Relaxed structures from a DFT study of B on O's site in Y2O3 (Ia-3)

They can include metastable forms and reference structures, such as a clean host or a free molecule. Learned potentials proposed many of the starting structures, and made any amorphous part.

A periodic cell (1 B, 47 O and 32 Y atoms, charge +2, net moment 1 μB), relaxed in HSE06:
80
Lattice="0 0 -10.6087 0 10.6087 0 10.6087 0 0" pbc="T T T"
Y 5.278 0.015 -10.569
Y 7.925 2.37 -10.576
Y 0.017 5.313 -10.587
Y 2.678 8.294 -10.601
Y 0.093 10.598 -10.537
O 3.811 1.4 -9.564
O 6.834 3.939 -9.583
O 1.489 6.712 -9.565
O 9.149 9.256 -9.561
O 9.575 1.517 -9.31
O 1.072 3.831 -9.237
O 6.372 6.805 -9.238
O 4.258 9.137 -9.232
O 6.695 1.075 -9.127
O 3.954 4.282 -9.132
O 9.241 6.369 -9.12
O 1.391 9.59 -9.091
Y 5.325 2.689 -8.312
Y 0.009 7.948 -8.295
Y 3.025 0.018 -7.958
Y 8.296 0.021 -7.977
Y 2.341 5.342 -7.978
Y 7.638 5.32 -7.964
Y 0.021 2.7 -7.628
Y 5.313 7.967 -7.642
O 9.255 4.273 -6.8
O 3.96 6.372 -6.803
O 6.695 9.573 -6.813
O 1.432 1.107 -6.747
O 4.311 1.502 -6.722
O 6.38 3.837 -6.695
O 1.071 6.824 -6.688
O 9.568 9.131 -6.626
O 9.16 1.378 -6.387
O 1.523 3.969 -6.392
O 6.839 6.715 -6.366
O 3.823 9.247 -6.369
Y 0.081 0 -5.435
Y 5.285 0.015 -5.351
Y 2.79 2.446 -5.406
Y 7.918 8.276 -5.355
Y 7.984 2.996 -5.312
Y 0.037 5.323 -5.326
Y 5.353 5.343 -5.314
Y 2.686 7.626 -5.322
O 6.75 1.39 -4.277
O 3.893 3.972 -4.296
O 1.494 9.267 -4.277
O 9.161 6.788 -4.239
O 3.885 1.084 -3.861
O 9.596 3.856 -3.946
O 4.281 6.813 -3.931
O 6.367 9.109 -3.944
O 6.727 4.274 -3.829
O 1.414 6.363 -3.818
O 9.317 9.803 -3.534
Y 5.304 2.706 -3.022
Y 0.095 7.888 -2.954
B 9.96 0.297 -2.932
Y 3.027 5.303 -2.673
Y 8.322 5.326 -2.665
Y 2.329 0.005 -2.643
Y 7.329 10.6 -2.64
Y 0.099 2.789 -2.354
Y 5.29 7.927 -2.295
O 9.328 0.818 -1.794
O 1.411 4.328 -1.469
O 6.71 6.359 -1.497
O 3.924 9.589 -1.503
O 6.371 1.519 -1.371
O 4.286 3.836 -1.395
O 9.593 6.779 -1.377
O 1.07 9.123 -1.358
O 1.482 1.424 -1.089
O 9.168 3.856 -1.093
O 3.827 6.695 -1.051
O 6.739 9.23 -1.017
Y 2.679 3.029 -0.009
Y 5.322 5.327 -0.009
Y 7.974 7.627 -0.005

A periodic cell (1 B, 47 O and 32 Y atoms, charge +1, net moment 2 μB), relaxed in HSE06:
80
Lattice="0 0 -10.6087 0 10.6087 0 10.6087 0 0" pbc="T T T"
Y 7.921 2.271 -10.588
Y 2.684 3.002 -10.596
Y 0.004 5.328 -10.575
Y 2.66 8.266 -10.596
Y 10.598 10.547 -10.581
O 3.805 1.364 -9.572
O 6.799 3.906 -9.559
O 1.475 6.693 -9.571
O 9.128 9.19 -9.582
O 9.576 1.471 -9.252
O 1.037 3.794 -9.254
O 6.352 6.776 -9.244
O 4.255 9.104 -9.237
O 6.659 1.023 -9.142
O 3.945 4.251 -9.148
O 9.227 6.342 -9.105
O 1.378 9.544 -9.108
Y 5.3 2.638 -8.315
Y 10.603 7.946 -8.293
Y 2.359 5.332 -8.011
Y 7.617 5.291 -7.956
Y 2.99 10.597 -7.955
Y 8.248 10.555 -8.006
Y 0.001 2.632 -7.596
Y 5.305 7.943 -7.625
O 1.377 1.017 -6.757
O 9.239 4.242 -6.76
O 3.937 6.359 -6.789
O 6.657 9.538 -6.788
O 4.26 1.49 -6.699
O 6.343 3.792 -6.694
O 1.063 6.81 -6.683
O 9.528 9.095 -6.69
O 8.986 1.312 -6.487
O 1.607 3.985 -6.495
O 6.797 6.665 -6.363
O 3.806 9.223 -6.361
Y 2.669 2.402 -5.385
Y 7.907 2.912 -5.38
Y 0.098 5.304 -5.371
Y 10.499 10.599 -5.371
Y 5.322 5.309 -5.308
Y 2.667 7.631 -5.308
Y 7.933 8.264 -5.307
Y 5.272 10.586 -5.313
B 0.057 2.586 -4.442
O 6.744 1.352 -4.273
O 3.854 3.937 -4.282
O 9.139 6.594 -4.274
O 1.466 9.331 -4.258
O 9.743 3.564 -3.957
O 4.26 6.789 -3.927
O 6.331 9.104 -3.927
O 3.797 1.075 -3.838
O 6.759 4.214 -3.836
O 1.391 6.37 -3.831
O 9.202 9.514 -3.83
Y 5.293 2.64 -3.016
Y 10.601 7.946 -3.01
Y 2.989 5.285 -2.661
Y 7.607 10.596 -2.66
Y 8.288 5.312 -2.635
Y 2.368 10.517 -2.592
Y 5.315 7.928 -2.313
Y 10.601 2.64 -2
O 6.705 6.323 -1.522
O 3.928 9.532 -1.503
O 9.206 0.995 -1.426
O 6.328 1.469 -1.395
O 4.266 3.805 -1.399
O 1.39 4.286 -1.426
O 9.556 6.788 -1.39
O 1.063 9.075 -1.375
O 1.516 1.34 -1.089
O 9.085 3.932 -1.035
O 3.827 6.663 -1.047
O 6.79 9.209 -1.05
Y 5.323 5.283 -0.017
Y 7.954 7.596 -0.004
Y 5.3 10.589 -0.004

A periodic cell (1 B, 47 O and 32 Y atoms, net moment 1 μB), relaxed in HSE06:
80
Lattice="0 0 -10.6087 0 10.6087 0 10.6087 0 0" pbc="T T T"
Y 7.943 2.28 -10.574
Y 2.685 3.011 -10.576
Y 0.007 5.323 -10.56
Y 2.66 8.285 -10.602
Y 0.004 10.567 -10.571
O 3.811 1.373 -9.555
O 1.479 6.71 -9.576
O 9.149 9.184 -9.597
O 6.805 3.912 -9.548
O 9.586 1.475 -9.243
O 1.046 3.804 -9.235
O 6.357 6.787 -9.245
O 4.259 9.112 -9.232
O 6.652 1.028 -9.143
O 3.966 4.263 -9.145
O 9.23 6.354 -9.101
O 1.39 9.552 -9.1
Y 5.309 2.646 -8.289
Y 0.003 7.955 -8.277
Y 2.375 5.349 -8.015
Y 8.24 10.539 -8.024
Y 2.996 0 -7.934
Y 7.617 5.299 -7.945
Y 5.31 7.95 -7.616
Y 10.607 2.643 -7.523
O 9.241 4.293 -6.778
O 3.951 6.371 -6.785
O 6.657 9.535 -6.789
O 1.378 1.002 -6.746
O 4.252 1.501 -6.679
O 6.368 3.796 -6.679
O 1.073 6.808 -6.678
O 9.536 9.111 -6.682
O 8.897 1.291 -6.541
O 1.683 4.012 -6.512
O 6.8 6.673 -6.353
O 3.817 9.23 -6.349
Y 0.123 5.247 -5.354
Y 5.288 0.003 -5.309
Y 10.463 0.094 -5.337
Y 2.611 2.403 -5.34
Y 7.998 2.916 -5.35
Y 5.33 5.298 -5.303
Y 2.661 7.636 -5.302
Y 7.955 8.276 -5.304
B 10.597 2.635 -4.504
O 6.774 1.362 -4.257
O 3.851 3.936 -4.266
O 9.156 6.614 -4.277
O 1.464 9.327 -4.261
O 9.726 3.644 -3.853
O 4.27 6.794 -3.922
O 6.339 9.114 -3.921
O 3.839 1.066 -3.826
O 6.755 4.228 -3.824
O 1.405 6.367 -3.822
O 9.2 9.53 -3.817
Y 5.308 2.647 -3.019
Y 0.002 7.956 -3.024
Y 3.001 5.291 -2.651
Y 8.326 5.294 -2.646
Y 2.351 10.542 -2.61
Y 7.615 10.605 -2.647
Y 5.323 7.936 -2.309
Y 0.012 2.642 -2.019
O 6.719 6.328 -1.526
O 3.93 9.544 -1.506
O 9.214 1.002 -1.417
O 6.337 1.481 -1.387
O 4.276 3.806 -1.391
O 1.405 4.295 -1.411
O 9.575 6.789 -1.393
O 1.065 9.089 -1.377
O 1.532 1.348 -1.059
O 9.087 3.943 -1.002
O 3.839 6.672 -1.035
O 6.793 9.215 -1.036
Y 5.341 5.283 -0.021
Y 7.972 7.593 -0.011
Y 5.294 10.604 -0.006

A periodic cell (1 B, 47 O and 32 Y atoms, charge -1), relaxed in HSE06:
80
Lattice="0 0 -10.6087 0 10.6087 0 10.6087 0 0" pbc="T T T"
Y 7.948 2.279 -10.575
Y 2.674 3.014 -10.584
Y 0.002 5.318 -10.566
Y 2.655 8.288 -10.605
Y 0.003 10.573 -10.573
O 3.802 1.371 -9.561
O 1.47 6.717 -9.586
O 9.151 9.182 -9.604
O 6.809 3.912 -9.546
O 9.59 1.476 -9.246
O 1.041 3.804 -9.25
O 3.969 4.264 -9.155
O 6.355 6.784 -9.243
O 4.259 9.111 -9.233
O 6.648 1.027 -9.146
O 9.227 6.355 -9.1
O 1.389 9.55 -9.097
Y 5.309 2.649 -8.277
Y 0 7.947 -8.259
Y 2.38 5.364 -8.026
Y 8.24 10.531 -8.027
Y 2.991 0.008 -7.923
Y 7.628 5.285 -7.927
Y 5.314 7.95 -7.614
Y 0.006 2.645 -7.529
O 9.257 4.288 -6.783
O 3.96 6.373 -6.79
O 6.65 9.538 -6.791
O 1.371 1.001 -6.74
O 4.262 1.484 -6.691
O 6.376 3.795 -6.679
O 1.095 6.804 -6.681
O 9.515 9.106 -6.687
O 8.899 1.293 -6.573
O 1.728 3.998 -6.573
O 6.802 6.672 -6.355
O 3.813 9.226 -6.349
Y 5.28 0.01 -5.309
Y 10.434 0.137 -5.312
Y 2.561 2.437 -5.312
Y 8.082 2.89 -5.29
Y 0.171 5.137 -5.299
Y 5.343 5.282 -5.306
Y 2.654 7.631 -5.303
Y 7.961 8.267 -5.301
B 0.012 2.644 -4.486
O 6.765 1.359 -4.255
O 3.862 3.939 -4.272
O 9.155 6.632 -4.272
O 1.459 9.332 -4.261
O 4.273 6.789 -3.922
O 6.337 9.114 -3.92
O 3.835 1.063 -3.82
O 9.661 3.742 -3.83
O 6.737 4.233 -3.812
O 1.417 6.378 -3.812
O 9.191 9.512 -3.812
Y 5.305 2.646 -3.03
Y 0 7.95 -3.033
Y 7.628 0.008 -2.657
Y 2.99 5.273 -2.658
Y 8.335 5.292 -2.668
Y 2.342 10.544 -2.619
Y 5.321 7.934 -2.313
Y 0.002 2.641 -2.072
O 6.713 6.334 -1.52
O 3.926 9.546 -1.508
O 9.203 0.993 -1.395
O 6.333 1.485 -1.387
O 4.276 3.801 -1.394
O 1.404 4.309 -1.398
O 9.575 6.793 -1.39
O 1.063 9.092 -1.376
O 1.525 1.352 -1.074
O 9.084 3.942 -0.996
O 3.837 6.67 -1.032
O 6.791 9.219 -1.036
Y 5.293 0 -0.008
Y 5.345 5.278 -0.024
Y 7.971 7.589 -0.013

A periodic cell (1 B, 47 O and 32 Y atoms, charge -2, net moment 1 μB), relaxed in HSE06:
80
Lattice="0 0 -10.6087 0 10.6087 0 10.6087 0 0" pbc="T T T"
Y 7.944 2.298 -10.594
Y 2.627 3.008 -10.606
Y 10.588 5.329 -10.587
Y 7.944 7.618 -10.599
O 3.821 1.379 -9.584
O 1.476 6.705 -9.577
O 9.125 9.217 -9.583
O 6.78 3.924 -9.541
O 4.274 9.095 -9.254
O 9.563 1.493 -9.236
O 1.019 3.826 -9.236
O 6.35 6.773 -9.22
O 6.674 1.032 -9.14
O 3.925 4.253 -9.123
O 9.216 6.358 -9.088
O 1.391 9.544 -9.135
Y 5.318 2.641 -8.309
Y 0.005 7.952 -8.292
Y 2.31 5.33 -7.981
Y 3.023 10.591 -7.974
Y 8.29 10.589 -7.979
Y 7.631 5.277 -7.928
Y 0.019 2.629 -7.601
Y 5.308 7.941 -7.614
O 1.403 1.032 -6.917
O 3.945 6.337 -6.806
O 6.683 9.532 -6.815
O 4.347 1.412 -6.742
O 6.379 3.786 -6.67
O 9.261 4.238 -6.744
O 1.053 6.784 -6.674
O 9.521 9.075 -6.728
O 1.567 3.961 -6.468
O 9.056 1.349 -6.446
O 6.808 6.664 -6.36
O 3.822 9.198 -6.357
Y 2.729 2.371 -5.385
Y 0.01 0.004 -5.337
Y 5.335 5.291 -5.3
Y 2.65 7.589 -5.305
Y 7.985 8.275 -5.315
Y 5.323 10.588 -5.308
Y 8.033 2.958 -5.25
Y 0.084 5.156 -5.21
O 6.823 1.361 -4.255
O 3.897 3.931 -4.291
O 9.152 6.682 -4.272
O 1.49 9.178 -4.277
B 0.917 1.754 -4.046
O 4.266 6.777 -3.926
O 6.36 9.088 -3.93
O 4.013 1.013 -3.825
O 9.422 3.945 -3.817
O 6.668 4.266 -3.798
O 1.404 6.332 -3.801
O 9.21 9.502 -3.834
Y 5.316 2.634 -3.013
Y 0.01 7.959 -3.023
Y 2.271 0.076 -2.732
Y 2.981 5.226 -2.677
Y 7.66 10.607 -2.669
Y 8.267 5.36 -2.645
Y 5.28 7.961 -2.314
Y 10.543 2.729 -2.222
O 6.642 6.379 -1.467
O 3.924 9.558 -1.502
O 9.171 1.037 -1.41
O 6.344 1.487 -1.384
O 4.261 3.793 -1.38
O 1.375 4.345 -1.4
O 9.543 6.833 -1.367
O 1.035 9.127 -1.395
O 3.793 6.664 -1.053
O 1.466 1.402 -1
O 9.032 3.997 -0.971
O 6.797 9.232 -1.05
Y 0.003 0.004 -0.015
Y 5.293 0 -0.036
Y 5.291 5.302 -0.001
Y 2.638 8.312 -0.04

A periodic cell (1 B, 47 O and 32 Y atoms, charge -3), relaxed in HSE06:
80
Lattice="0 0 -10.6087 0 10.6087 0 10.6087 0 0" pbc="T T T"
Y 7.947 2.298 -10.59
Y 2.621 3.013 -10.59
Y 10.582 5.325 -10.578
Y 7.944 7.617 -10.595
O 3.836 1.383 -9.592
O 1.472 6.707 -9.588
O 9.126 9.21 -9.587
O 6.779 3.922 -9.53
O 4.285 9.08 -9.269
O 9.554 1.495 -9.229
O 1.014 3.833 -9.226
O 6.354 6.766 -9.216
O 1.4 9.52 -9.15
O 6.669 1.026 -9.146
O 3.932 4.257 -9.119
O 9.215 6.359 -9.077
Y 5.323 2.636 -8.3
Y 0.01 7.952 -8.283
Y 2.318 5.347 -7.988
Y 3.039 10.584 -7.991
Y 8.283 10.579 -7.982
Y 7.64 5.269 -7.913
Y 0.028 2.617 -7.569
Y 5.312 7.936 -7.613
O 1.408 0.998 -7.028
O 4.359 1.393 -6.754
O 3.954 6.34 -6.806
O 6.677 9.524 -6.816
O 6.391 3.779 -6.663
O 9.268 4.243 -6.72
O 1.067 6.789 -6.673
O 9.51 9.067 -6.741
O 9.006 1.338 -6.469
O 1.604 3.985 -6.498
O 6.814 6.66 -6.36
O 3.826 9.19 -6.362
Y 2.681 2.368 -5.403
Y 0.018 0.064 -5.336
Y 5.339 5.281 -5.297
Y 2.646 7.596 -5.301
Y 7.999 8.274 -5.316
Y 5.316 10.587 -5.308
Y 8.073 2.941 -5.223
Y 0.121 5.087 -5.173
O 6.817 1.358 -4.252
O 3.916 3.933 -4.295
O 9.157 6.678 -4.268
O 1.487 9.194 -4.284
B 0.879 1.817 -4.111
O 4.267 6.774 -3.928
O 6.358 9.084 -3.931
O 4.006 1.004 -3.831
O 9.411 3.959 -3.771
O 6.67 4.265 -3.789
O 1.41 6.34 -3.795
O 9.198 9.494 -3.832
Y 5.306 2.63 -3.025
Y 0.011 7.971 -3.034
Y 2.228 0.138 -2.758
Y 7.67 0.001 -2.672
Y 2.972 5.194 -2.689
Y 8.266 5.37 -2.636
Y 5.269 7.965 -2.317
Y 10.561 2.715 -2.206
O 6.634 6.388 -1.461
O 3.921 9.562 -1.504
O 9.166 1.03 -1.392
O 6.343 1.49 -1.389
O 4.265 3.788 -1.376
O 1.38 4.354 -1.375
O 9.542 6.843 -1.362
O 1.023 9.138 -1.402
O 3.791 6.657 -1.055
O 6.8 9.232 -1.051
O 1.46 1.407 -0.942
O 9.011 4.015 -0.942
Y 5.291 0.002 -0.05
Y 2.631 8.316 -0.061
Y 0.005 0.006 0.001
Y 5.292 5.3 -0.002

A periodic cell (48 O and 32 Y atoms), relaxed in DD-RSH-CAM:
80
Lattice="0 0 -10.6087 0 10.6087 0 10.6087 0 0" pbc="T T T"
O 3.821 1.385 -9.561
O 6.788 3.919 -9.562
O 1.484 6.69 -9.562
O 9.125 9.224 -9.562
O 9.562 1.484 -9.224
O 1.047 3.821 -9.224
O 6.351 6.788 -9.224
O 4.257 9.125 -9.224
O 6.69 1.047 -9.125
O 3.919 4.257 -9.125
O 9.224 6.351 -9.125
O 1.385 9.562 -9.125
Y 5.304 2.652 -8.309
Y 0 7.957 -8.309
Y 3.005 0 -7.957
Y 8.309 0 -7.957
Y 2.3 5.304 -7.957
Y 7.604 5.305 -7.957
Y 0 2.652 -7.604
Y 5.304 7.957 -7.604
O 1.385 1.047 -6.788
O 9.223 4.257 -6.788
O 3.919 6.351 -6.788
O 6.69 9.562 -6.788
O 4.257 1.483 -6.689
O 6.351 3.821 -6.689
O 1.047 6.788 -6.689
O 9.562 9.125 -6.69
O 9.125 1.385 -6.352
O 1.483 3.919 -6.352
O 6.788 6.69 -6.351
O 3.821 9.223 -6.352
Y 0 0 -5.304
Y 5.304 0 -5.304
Y 2.652 2.3 -5.304
Y 7.957 3.005 -5.305
Y 0 5.304 -5.304
Y 5.304 5.304 -5.304
Y 2.652 7.604 -5.304
Y 7.957 8.309 -5.304
O 6.788 1.385 -4.257
O 3.821 3.919 -4.257
O 9.125 6.69 -4.257
O 1.484 9.224 -4.257
O 1.047 1.484 -3.919
O 9.562 3.821 -3.919
O 4.257 6.788 -3.919
O 6.352 9.125 -3.919
O 3.919 1.047 -3.821
O 6.69 4.257 -3.821
O 1.385 6.351 -3.821
O 9.224 9.561 -3.821
Y 5.305 2.652 -3.005
Y 0 7.957 -3.005
Y 2.3 0 -2.652
Y 7.604 0 -2.652
Y 3.005 5.304 -2.652
Y 8.309 5.304 -2.652
Y 0 2.652 -2.3
Y 5.304 7.957 -2.3
O 9.224 1.047 -1.483
O 1.385 4.257 -1.484
O 6.69 6.352 -1.483
O 3.919 9.562 -1.483
O 6.351 1.484 -1.385
O 4.257 3.821 -1.385
O 9.561 6.788 -1.385
O 1.047 9.125 -1.385
O 1.484 1.385 -1.047
O 9.125 3.919 -1.047
O 3.821 6.689 -1.047
O 6.788 9.224 -1.047
Y 0 0 0
Y 5.304 0 0
Y 7.957 2.3 0
Y 2.652 3.005 0
Y 0 5.304 0
Y 5.304 5.304 0
Y 7.957 7.604 0
Y 2.652 8.309 0

A periodic cell (1 B, 47 O and 32 Y atoms, charge +5), relaxed in DD-RSH-CAM:
80
Lattice="0 0 -10.6087 0 10.6087 0 10.6087 0 0" pbc="T T T"
Y 2.711 3.044 -10.57
Y 0.011 5.255 -10.557
Y 5.343 5.272 -10.607
Y 7.945 7.584 -10.581
Y 5.338 10.589 -10.552
Y 0.02 0.031 -10.495
Y 7.879 2.35 -10.546
Y 2.854 8.171 -10.437
O 3.832 1.357 -9.562
O 6.817 3.9 -9.55
O 1.498 6.656 -9.57
O 9.159 9.222 -9.567
O 9.536 1.482 -9.3
O 1.07 3.809 -9.215
O 6.365 6.768 -9.216
O 4.302 9.099 -9.152
O 1.431 9.518 -9.24
O 6.678 1.038 -9.127
O 3.957 4.25 -9.109
O 9.245 6.334 -9.117
Y 5.319 2.654 -8.295
Y 0.01 7.899 -8.323
Y 2.323 5.264 -7.974
Y 7.637 5.282 -7.953
Y 3.012 10.596 -7.967
Y 8.23 10.561 -8.021
Y 10.605 2.699 -7.653
Y 5.355 7.899 -7.61
O 9.253 4.24 -6.782
O 3.973 6.291 -6.797
O 6.664 9.52 -6.785
O 1.382 1.054 -6.735
O 4.281 1.456 -6.708
O 6.387 3.79 -6.681
O 1.092 6.772 -6.698
O 9.543 9.081 -6.665
O 9.084 1.365 -6.446
O 6.824 6.661 -6.353
O 1.492 3.904 -6.347
O 3.718 9.214 -6.264
Y 10.46 0.073 -5.563
Y 2.813 2.363 -5.447
Y 0.003 5.288 -5.353
Y 2.809 7.422 -5.415
Y 7.907 8.215 -5.358
Y 7.955 2.973 -5.313
Y 5.377 5.251 -5.295
Y 5.306 10.568 -5.316
O 6.752 1.34 -4.267
O 3.849 3.913 -4.277
O 9.096 6.672 -4.215
O 9.652 3.78 -3.939
O 4.321 6.743 -3.93
O 6.422 9.094 -3.926
O 3.814 1.094 -3.837
O 6.728 4.201 -3.821
O 1.432 6.521 -3.828
O 9.503 9.686 -3.652
O 0.607 0.795 -3.567
Y 5.33 2.667 -3.005
Y 10.487 7.692 -2.913
B 10.347 10.512 -2.746
Y 7.488 10.577 -2.655
Y 8.269 5.217 -2.632
Y 3.049 5.298 -2.641
Y 2.5 0.215 -2.372
Y 0.023 2.746 -2.273
Y 5.339 7.887 -2.295
O 0.616 9.599 -1.962
O 9.502 0.705 -1.846
O 1.394 4.292 -1.509
O 6.721 6.318 -1.479
O 6.415 1.446 -1.384
O 4.284 3.803 -1.397
O 3.844 9.486 -1.39
O 9.565 6.698 -1.335
O 9.146 3.791 -1.072
O 1.519 1.464 -0.966
O 3.876 6.652 -1.035
O 6.757 9.199 -1.043

A periodic cell (1 B, 47 O and 32 Y atoms, charge +4, net moment 1 μB), relaxed in DD-RSH-CAM:
80
Lattice="0 0 -10.6087 0 10.6087 0 10.6087 0 0" pbc="T T T"
Y 5.33 0.035 -10.577
Y 10.548 0.03 -10.596
Y 7.931 2.347 -10.585
Y 2.636 3.059 -10.602
Y 5.285 5.363 -10.586
Y 10.593 5.377 -10.583
Y 7.938 7.653 -10.596
Y 2.642 8.305 -10.557
O 3.796 1.419 -9.592
O 6.781 3.976 -9.561
O 1.464 6.746 -9.525
O 9.108 9.263 -9.541
O 9.542 1.513 -9.211
O 1.003 3.873 -9.227
O 6.338 6.838 -9.206
O 6.68 1.088 -9.117
O 3.89 4.303 -9.119
O 9.212 6.401 -9.107
O 4.221 9.157 -9.127
O 1.354 9.657 -9.103
Y 5.311 2.721 -8.335
Y 10.586 7.979 -8.278
Y 3.023 0.037 -8.06
Y 8.259 0.015 -7.995
Y 2.275 5.334 -7.983
Y 7.593 5.34 -7.967
Y 10.44 2.837 -7.68
Y 5.335 7.906 -7.648
O 9.187 4.306 -6.771
O 3.904 6.407 -6.771
O 6.607 9.552 -6.807
O 4.29 1.546 -6.747
O 6.35 3.848 -6.67
O 1.016 6.75 -6.659
O 9.479 9.136 -6.658
O 9.162 1.417 -6.369
O 1.443 3.817 -6.419
O 6.764 6.697 -6.348
O 1.762 0.515 -6.158
O 3.495 9.438 -6.07
Y 5.409 0.047 -5.353
Y 2.802 2.456 -5.431
Y 7.936 3.037 -5.291
Y 5.331 5.332 -5.303
Y 10.575 5.309 -5.263
Y 2.632 7.47 -5.284
Y 7.9 8.263 -5.274
Y 10.374 10.55 -5.319
B 2.584 10.272 -5.25
O 1.67 9.437 -4.424
O 3.392 0.513 -4.333
O 6.673 1.448 -4.22
O 3.893 3.836 -4.194
O 9.117 6.691 -4.235
O 9.549 3.818 -3.895
O 4.245 6.752 -3.906
O 6.34 9.174 -3.932
O 6.719 4.323 -3.8
O 1.361 6.406 -3.796
O 9.231 9.544 -3.777
Y 5.455 2.862 -2.881
Y 10.545 7.92 -2.934
Y 7.583 0.023 -2.606
Y 2.992 5.331 -2.595
Y 8.292 5.359 -2.611
Y 2.311 10.565 -2.435
Y 5.298 7.974 -2.3
Y 10.523 2.773 -2.192
O 9.193 1.101 -1.467
O 1.361 4.319 -1.45
O 6.669 6.392 -1.47
O 6.331 1.516 -1.364
O 4.256 3.885 -1.354
O 9.542 6.842 -1.371
O 1.056 9.128 -1.398
O 3.923 9.616 -1.429
O 1.449 1.432 -1.089
O 9.106 3.978 -1.013
O 3.8 6.741 -1.033
O 6.769 9.262 -1.042

A periodic cell (1 B, 47 O and 32 Y atoms, charge +3), relaxed in DD-RSH-CAM:
80
Lattice="0 0 -10.6087 0 10.6087 0 10.6087 0 0" pbc="T T T"
Y 5.285 0 -10.565
Y 7.9 2.359 -10.555
Y 0.019 5.321 -10.568
Y 5.315 5.319 -10.607
Y 7.967 7.609 -10.603
Y 2.679 8.277 -10.586
Y 0.086 10.581 -10.536
O 3.812 1.387 -9.562
O 6.818 3.925 -9.569
O 1.485 6.701 -9.554
O 9.156 9.242 -9.567
O 9.563 1.495 -9.316
O 1.068 3.822 -9.226
O 6.368 6.787 -9.228
O 4.248 9.133 -9.223
O 6.691 1.069 -9.131
O 3.941 4.264 -9.13
O 9.236 6.354 -9.119
O 1.385 9.588 -9.087
Y 5.327 2.685 -8.323
Y 0.001 7.929 -8.307
Y 8.283 0.003 -7.988
Y 2.329 5.326 -7.967
Y 7.625 5.306 -7.957
Y 3.027 10.605 -7.969
Y 0.004 2.687 -7.618
Y 5.298 7.946 -7.637
O 9.238 4.248 -6.782
O 3.947 6.355 -6.788
O 6.673 9.562 -6.8
O 1.438 1.099 -6.687
O 4.314 1.501 -6.729
O 6.375 3.823 -6.687
O 1.067 6.811 -6.691
O 9.531 9.089 -6.654
O 9.164 1.348 -6.398
O 1.496 3.944 -6.363
O 6.816 6.701 -6.364
O 3.815 9.235 -6.37
Y 2.85 2.422 -5.477
Y 0.066 10.517 -5.496
Y 7.891 8.256 -5.364
Y 7.978 2.976 -5.309
Y 0.015 5.34 -5.336
Y 5.346 5.326 -5.307
Y 2.684 7.604 -5.316
Y 5.28 10.592 -5.349
O 6.699 1.377 -4.265
O 3.868 3.959 -4.281
O 1.484 9.242 -4.262
O 9.149 6.79 -4.227
O 3.746 1.124 -3.88
O 9.643 3.844 -3.931
O 4.283 6.8 -3.921
O 6.369 9.115 -3.939
O 6.734 4.248 -3.828
O 1.407 6.351 -3.818
O 9.361 9.856 -3.573
B 9.965 0.354 -3
Y 5.29 2.703 -3.017
Y 0.089 7.872 -2.951
Y 3.04 5.329 -2.654
Y 8.316 5.329 -2.661
Y 2.351 10.534 -2.598
Y 7.343 10.593 -2.637
Y 0.031 2.827 -2.256
Y 5.308 7.911 -2.285
O 9.369 0.834 -1.845
O 1.411 4.312 -1.477
O 6.715 6.346 -1.484
O 3.937 9.562 -1.488
O 6.375 1.499 -1.374
O 4.274 3.838 -1.395
O 9.587 6.762 -1.373
O 1.074 9.11 -1.351
O 1.488 1.417 -1.132
O 9.153 3.85 -1.068
O 3.839 6.697 -1.041
O 6.746 9.221 -1.024
Y 2.681 3.018 -0.003

A periodic cell (1 B, 47 O and 32 Y atoms, charge +2, net moment 1 μB), relaxed in DD-RSH-CAM:
80
Lattice="0 0 -10.6087 0 10.6087 0 10.6087 0 0" pbc="T T T"
Y 5.278 0.016 -10.57
Y 7.922 2.37 -10.572
Y 0.018 5.315 -10.587
Y 2.676 8.299 -10.6
Y 0.091 10.594 -10.538
O 3.818 1.403 -9.561
O 6.828 3.935 -9.579
O 1.483 6.715 -9.56
O 9.155 9.25 -9.556
O 9.568 1.506 -9.312
O 1.073 3.839 -9.232
O 6.373 6.797 -9.234
O 4.256 9.145 -9.229
O 6.698 1.081 -9.131
O 3.95 4.279 -9.14
O 9.239 6.372 -9.124
O 1.392 9.59 -9.097
Y 5.325 2.69 -8.315
Y 0.011 7.946 -8.299
Y 3.028 0.02 -7.959
Y 8.299 0.022 -7.98
Y 2.339 5.342 -7.977
Y 7.635 5.318 -7.965
Y 0.021 2.699 -7.629
Y 5.309 7.967 -7.639
O 9.255 4.268 -6.793
O 3.956 6.377 -6.797
O 6.697 9.567 -6.811
O 1.43 1.105 -6.739
O 4.314 1.498 -6.728
O 6.385 3.844 -6.698
O 1.074 6.818 -6.69
O 9.559 9.133 -6.633
O 9.167 1.381 -6.395
O 1.52 3.965 -6.398
O 6.832 6.717 -6.37
O 3.828 9.246 -6.374
Y 5.285 0.016 -5.351
Y 2.805 2.448 -5.416
Y 7.913 8.273 -5.361
Y 0.074 10.596 -5.447
Y 7.985 3.002 -5.311
Y 0.037 5.323 -5.325
Y 5.353 5.341 -5.314
Y 2.688 7.625 -5.321
O 6.745 1.393 -4.272
O 3.905 3.969 -4.296
O 1.49 9.264 -4.273
O 9.164 6.796 -4.235
O 3.881 1.084 -3.867
O 9.589 3.871 -3.938
O 4.279 6.806 -3.929
O 6.372 9.112 -3.945
O 6.731 4.273 -3.834
O 1.417 6.366 -3.822
O 9.322 9.814 -3.531
Y 5.308 2.704 -3.026
Y 0.096 7.887 -2.956
B 9.947 0.302 -2.941
Y 3.033 5.307 -2.67
Y 8.326 5.329 -2.664
Y 2.335 10.606 -2.633
Y 7.328 10.596 -2.638
Y 0.09 2.796 -2.335
Y 5.291 7.924 -2.291
O 9.332 0.808 -1.805
O 1.414 4.328 -1.461
O 6.713 6.361 -1.488
O 3.923 9.585 -1.495
O 6.378 1.513 -1.371
O 4.282 3.84 -1.4
O 9.59 6.777 -1.378
O 1.076 9.126 -1.361
O 1.478 1.424 -1.089
O 9.167 3.857 -1.088
O 3.835 6.701 -1.048
O 6.731 9.226 -1.02
Y 2.677 3.031 -0.007
Y 5.32 5.326 -0.009
Y 7.97 7.622 -0.001
